Relaxed structures: Ga5AlP4Sb2

In Ga5AlP4Sb2, one P atom in 8 (next to 4 Ga) was replaced by N or Ge. All runs used one cell of 24 atoms, in which the atoms and the lattice relaxed.

Ga5AlP4Sb2 (Pmm2), relaxed in SG4 (VASP):
{"group": "Pmm2", "cell": {"a": 3.995, "b": 12.005, "c": 5.641}, "sites": [["Al", "1b", 0, 0.5, 0.0164], ["Ga", "1c", 0.5, 0, 0.5188], ["Ga", "2g", 0, 0.1701, 0.9632], ["Ga", "2h", 0.5, 0.3495, 0.518], ["P", "1a", 0, 0, 0.7462], ["P", "1d", 0.5, 0.5, 0.2523], ["P", "2g", 0, 0.3428, 0.7527], ["Sb", "2h", 0.5, 0.1739, 0.2492]]}

Ga5AlP4Sb2 (Pmm2), relaxed in r2SCAN+rVV10 (our DFT code):
{"group": "Pmm2", "cell": {"a": 4.002, "b": 12.025, "c": 5.655}, "sites": [["Al", "1b", 0, 0.5, 0.0158], ["Ga", "1c", 0.5, 0, 0.5185], ["Ga", "2g", 0, 0.1699, 0.9647], ["Ga", "2h", 0.5, 0.3487, 0.5169], ["P", "1a", 0, 0, 0.7464], ["P", "1d", 0.5, 0.5, 0.2527], ["P", "2g", 0, 0.3425, 0.7527], ["Sb", "2h", 0.5, 0.1733, 0.249]]}

N substituting for P (next to 4 Ga) in Ga5AlP4Sb2 (Pmm2), 1 in 8, relaxed in r2SCAN (our DFT code):
{"group": "Amm2", "cell": {"a": 11.903, "b": 7.917, "c": 11.184}, "sites": [["Al", "2b", 0.5, 0, 0.4959], ["Al", "2b", 0.5, 0, 0.9936], ["Ga", "4c", 0.1424, 0, 0.5247], ["Ga", "4c", 0.1684, 0, 0.019], ["Ga", "4d", 0, 0.2168, 0.7256], ["Ga", "8f", 0.3463, 0.2491, 0.2438], ["N", "2a", 0, 0, 0.6243], ["P", "2a", 0, 0, 0.1299], ["P", "4c", 0.3318, 0, 0.6229], ["P", "4c", 0.3416, 0, 0.1245], ["P", "4e", 0.5, 0.2499, 0.3749], ["Sb", "8f", 0.1662, 0.2499, 0.8745]]}

N substituting for P (next to 4 Ga) in Ga5AlP4Sb2 (Pmm2), 1 in 8, relaxed in PBEsol (our DFT code):
{"group": "Amm2", "cell": {"a": 11.872, "b": 7.897, "c": 11.143}, "sites": [["Al", "2b", 0.5, 0, 0.496], ["Al", "2b", 0.5, 0, 0.9934], ["Ga", "4c", 0.1421, 0, 0.5246], ["Ga", "4c", 0.1681, 0, 0.0198], ["Ga", "4d", 0, 0.2161, 0.7255], ["Ga", "8f", 0.3464, 0.2494, 0.2435], ["N", "2a", 0, 0, 0.6241], ["P", "2a", 0, 0, 0.1315], ["P", "4c", 0.3311, 0, 0.6224], ["P", "4c", 0.3415, 0, 0.1246], ["P", "4e", 0.5, 0.2499, 0.3747], ["Sb", "8f", 0.1663, 0.2498, 0.8745]]}

N substituting for P (next to 4 Ga) in Ga5AlP4Sb2 (Pmm2), 1 in 8, relaxed in SG4 (VASP):
{"group": "Amm2", "cell": {"a": 11.85, "b": 7.881, "c": 11.11}, "sites": [["Al", "2b", 0.5, 0, 0.4959], ["Al", "2b", 0.5, 0, 0.9933], ["Ga", "4c", 0.1419, 0, 0.5248], ["Ga", "4c", 0.168, 0, 0.0208], ["Ga", "4d", 0, 0.2156, 0.7252], ["Ga", "8f", 0.347, 0.2496, 0.2431], ["N", "2a", 0, 0, 0.624], ["P", "2a", 0, 0, 0.1325], ["P", "4c", 0.331, 0, 0.6219], ["P", "4c", 0.3418, 0, 0.1247], ["P", "4e", 0.5, 0.25, 0.3749], ["Sb", "8f", 0.1665, 0.2496, 0.8744]]}

N substituting for P (next to 4 Ga) in Ga5AlP4Sb2 (Pmm2), 1 in 8, relaxed in r2SCAN+rVV10 (our DFT code):
{"group": "Amm2", "cell": {"a": 11.866, "b": 7.893, "c": 11.145}, "sites": [["Al", "2b", 0.5, 0, 0.4959], ["Al", "2b", 0.5, 0, 0.9935], ["Ga", "4c", 0.1423, 0, 0.5247], ["Ga", "4c", 0.1683, 0, 0.0194], ["Ga", "4d", 0, 0.2163, 0.7255], ["Ga", "8f", 0.3462, 0.2492, 0.2437], ["N", "2a", 0, 0, 0.6242], ["P", "2a", 0, 0, 0.1306], ["P", "4c", 0.3315, 0, 0.6227], ["P", "4c", 0.3415, 0, 0.1245], ["P", "4e", 0.5, 0.25, 0.3748], ["Sb", "8f", 0.1661, 0.2499, 0.8745]]}

N substituting for P (next to 4 Ga) in Ga5AlP4Sb2 (Pmm2), 1 in 8, relaxed in HSE06 (our DFT code):
{"group": "Amm2", "cell": {"a": 11.893, "b": 7.951, "c": 11.164}, "sites": [["Al", "2b", 0.5, 0, 0.4955], ["Al", "2b", 0.5, 0, 0.9939], ["Ga", "4c", 0.1416, 0, 0.5219], ["Ga", "4c", 0.1689, 0, 0.019], ["Ga", "4d", 0, 0.2154, 0.7265], ["Ga", "8f", 0.3462, 0.2491, 0.2437], ["N", "2a", 0, 0, 0.6241], ["P", "2a", 0, 0, 0.1304], ["P", "4c", 0.3311, 0, 0.6225], ["P", "4c", 0.3422, 0, 0.125], ["P", "4e", 0.5, 0.2495, 0.8752], ["Sb", "8f", 0.1665, 0.2485, 0.8753]]}

Ge substituting for P (next to 4 Ga) in Ga5AlP4Sb2 (Pmm2), 1 in 8, spin-polarized, relaxed in r2SCAN (our DFT code):
{"group": "Amm2", "cell": {"a": 12.127, "b": 8.007, "c": 11.426}, "sites": [["Al", "2b", 0.5, 0, 0.4912], ["Al", "2b", 0.5, 0, 0.9915], ["Ga", "4c", 0.1698, 0, 0.0166], ["Ga", "4c", 0.1747, 0, 0.5235], ["Ga", "4d", 0, 0.244, 0.2418], ["Ga", "8f", 0.349, 0.2498, 0.7413], ["Ge", "2a", 0, 0, 0.6281], ["P", "2a", 0, 0, 0.1258], ["P", "4c", 0.3424, 0, 0.1223], ["P", "4c", 0.3462, 0, 0.6233], ["P", "4e", 0.5, 0.2496, 0.3728], ["Sb", "8f", 0.1741, 0.2462, 0.3744]]}

Ge substituting for P (next to 4 Ga) in Ga5AlP4Sb2 (Pmm2), 1 in 8, spin-polarized, relaxed in PBEsol (our DFT code):
{"group": "Amm2", "cell": {"a": 12.096, "b": 7.967, "c": 11.409}, "sites": [["Al", "2b", 0.5, 0, 0.4906], ["Al", "2b", 0.5, 0, 0.9912], ["Ga", "4c", 0.1698, 0, 0.0168], ["Ga", "4c", 0.1752, 0, 0.5244], ["Ga", "4d", 0, 0.244, 0.2424], ["Ga", "8f", 0.3494, 0.2498, 0.7408], ["Ge", "2a", 0, 0, 0.6283], ["P", "2a", 0, 0, 0.1258], ["P", "4c", 0.3423, 0, 0.1222], ["P", "4c", 0.3468, 0, 0.6235], ["P", "4e", 0.5, 0.2496, 0.3726], ["Sb", "8f", 0.1748, 0.2455, 0.3743]]}

Ge substituting for P (next to 4 Ga) in Ga5AlP4Sb2 (Pmm2), 1 in 8, spin-polarized, relaxed in r2SCAN+rVV10 (our DFT code):
{"group": "Amm2", "cell": {"a": 12.087, "b": 7.979, "c": 11.385}, "sites": [["Al", "2b", 0.5, 0, 0.491], ["Al", "2b", 0.5, 0, 0.9913], ["Ga", "4c", 0.1697, 0, 0.0168], ["Ga", "4c", 0.1747, 0, 0.5237], ["Ga", "4d", 0, 0.244, 0.2419], ["Ga", "8f", 0.3489, 0.2498, 0.7411], ["Ge", "2a", 0, 0, 0.6281], ["P", "2a", 0, 0, 0.1258], ["P", "4c", 0.3422, 0, 0.1223], ["P", "4c", 0.3461, 0, 0.6234], ["P", "4e", 0.5, 0.2496, 0.3727], ["Sb", "8f", 0.1741, 0.2462, 0.3744]]}
